Relaxed structures: ZnHfN2

In ZnHfN2, every Hf atom was replaced by Ti or Zr. Each began in the structure of ZnHfN2, and the atoms and the lattice relaxed within its symmetry.

ZnHfN2 (I-42d), relaxed in PBEsol:
{"group": "I-42d", "cell": {"a": 4.676, "c": 9.7}, "sites": [["Hf", "4b", 0, 0, 0.5], ["N", "8d", 0.2482, 0.75, 0.625], ["Zn", "4a", 0, 0, 0]]}

ZnTiN2 (I-42d), relaxed in r2SCAN:
{"group": "I-42d", "cell": {"a": 4.576, "c": 9.132}, "sites": [["N", "8d", 0.2274, 0.75, 0.625], ["Ti", "4b", 0, 0, 0.5], ["Zn", "4a", 0, 0, 0]]}

ZnZrN2 (I-42d), relaxed in r2SCAN:
{"group": "I-42d", "cell": {"a": 4.713, "c": 9.846}, "sites": [["N", "8d", 0.2493, 0.75, 0.125], ["Zn", "4a", 0, 0, 0], ["Zr", "4b", 0, 0, 0.5]]}

ZnZrN2 (I-42d), relaxed in PBEsol:
{"group": "I-42d", "cell": {"a": 4.683, "c": 9.806}, "sites": [["N", "8d", 0.2481, 0.75, 0.125], ["Zn", "4a", 0, 0, 0], ["Zr", "4b", 0, 0, 0.5]]}

ZnTiN2 (I-42d), held on the lattice of ZnHfN2, relaxed in r2SCAN:
{"group": "I-42d", "cell": {"a": 4.701, "c": 9.727}, "sites": [["N", "8d", 0.2179, 0.75, 0.625], ["Ti", "4b", 0, 0, 0.5], ["Zn", "4a", 0, 0, 0]]}

ZnTiN2 (I-42d), held on the lattice of ZnHfN2, relaxed in PBEsol:
{"group": "I-42d", "cell": {"a": 4.676, "c": 9.7}, "sites": [["N", "8d", 0.2188, 0.75, 0.625], ["Ti", "4b", 0, 0, 0.5], ["Zn", "4a", 0, 0, 0]]}
